Relaxed structures: Hf3ZrN4

A uniaxial stress strained Hf3ZrN4 along [001]. Positive strain is tensile. Indices refer to the conventional cell of the ordered crystal (Cmmm). On the cubic axes of the simpler crystal in which Zr and Hf aren't told apart, [001] is of the type <110>. The atoms and the rest of the lattice relaxed, so that the only stress is the imposed one.

Hf3ZrN4 (Cmmm), +0.5% uniaxial strain along [001], relaxed in PBE (VASP):
{"group": "Cmmm", "cell": {"a": 6.423, "b": 9.099, "c": 3.233}, "sites": [["Hf", "2d", 0, 0, 0.5], ["Hf", "4e", 0.25, 0.25, 0], ["N", "4g", 0.2426, 0, 0], ["N", "4j", 0, 0.2464, 0.5], ["Zr", "2c", 0, 0.5, 0.5]]}

Hf3ZrN4 (Cmmm), +1% uniaxial strain along [001], relaxed in PBE (VASP):
{"group": "Cmmm", "cell": {"a": 6.408, "b": 9.094, "c": 3.249}, "sites": [["Hf", "2d", 0, 0, 0.5], ["Hf", "4e", 0.25, 0.25, 0], ["N", "4g", 0.2427, 0, 0], ["N", "4j", 0, 0.2464, 0.5], ["Zr", "2c", 0, 0.5, 0.5]]}

Hf3ZrN4 (Cmmm), +1.5% uniaxial strain along [001], relaxed in PBE (VASP):
{"group": "Cmmm", "cell": {"a": 6.394, "b": 9.089, "c": 3.265}, "sites": [["Hf", "2d", 0, 0, 0.5], ["Hf", "4e", 0.25, 0.25, 0], ["N", "4g", 0.2427, 0, 0], ["N", "4j", 0, 0.2464, 0.5], ["Zr", "2c", 0, 0.5, 0.5]]}

Hf3ZrN4 (Cmmm), +1.5% uniaxial strain along [001], other dimensions held, relaxed in PBE (VASP):
{"group": "Cmmm", "cell": {"a": 6.438, "b": 9.103, "c": 3.265}, "sites": [["Hf", "2d", 0, 0, 0.5], ["Hf", "4e", 0.25, 0.25, 0], ["N", "4g", 0.2425, 0, 0], ["N", "4j", 0, 0.2463, 0.5], ["Zr", "2c", 0, 0.5, 0.5]]}
